Crystal record: Ni3Cu2Ag3Sn4 (P2/m)

Ni3Cu2Ag3Sn4 was modelled from Co3Au2Ag3Sn4 (P2/m; itself made from Pd3AuSn2 by substitution) by replacing Co by Ni, then replacing Au by Cu.

PBE: plane-wave DFT (VASP), gave the structure
MACE-MPA-0: machine-learned potential, relaxed for itself

Computing times, on virtual CPUs of a shared server
Method | k-points | One run
PBE (VASP) | 5×7×4 | 3.4 min on 4 CPUs
MACE-MPA-0 | n/a | under 1 s on 1 CPU
One run is the wall time to compute the 12-atom cell from scratch, at fixed geometry with those k-points, plus any analysis of its bands, orbitals and charges, which differs between methods.

A machine-learned potential finds that this structure, once disturbed, distorts and gains at least 14 meV per atom. The density of states is a broadened average over interpolated bands, and can be 20% or more from the value at the Fermi level itself. The properties listed below are for a state with no moment on Ni. The k-mesh alone can make changes of about 3% in the density of states, so its trend here is hardly resolved.

The crystal is monoclinic (P2/m). Its primitive cell in extended XYZ format, in Å:
12
Lattice="6.8294 0 0.1093 0 -4.0837 0 1.8361 0 -7.5863" pbc="T T T"
Ni 3.814 0 -2.392
Ni 4.851 0 -5.085
Ni 0.918 -2.042 -3.793
Ag 5.245 -2.042 -1.046
Ag 0 0 0
Ag 3.42 -2.042 -6.431
Sn 2.306 -2.042 -1.613
Sn 6.33 0 -2.918
Sn 2.336 0 -4.559
Sn 6.359 -2.042 -5.864
Cu 3.415 0 0.055
Cu 4.333 -2.042 -3.738

At 0 K, MACE-MPA-0 finds a vibration that is very soft or unstable.

Method | Formation energy (eV/atom) | Volume per atom (Å³) | Bulk modulus (GPa) | Density of states within 0.4 eV of E_F (states/eV per atom)
PBE | −0.006 | 17.70 | n/a | 0.42
MACE-MPA-0 | 0.002 | 17.83 | 67 | n/a

It has no band gap in PBE. Local-orbital BLYP in the program SIESTA disagrees on the formation energy, giving 0.155 eV/atom.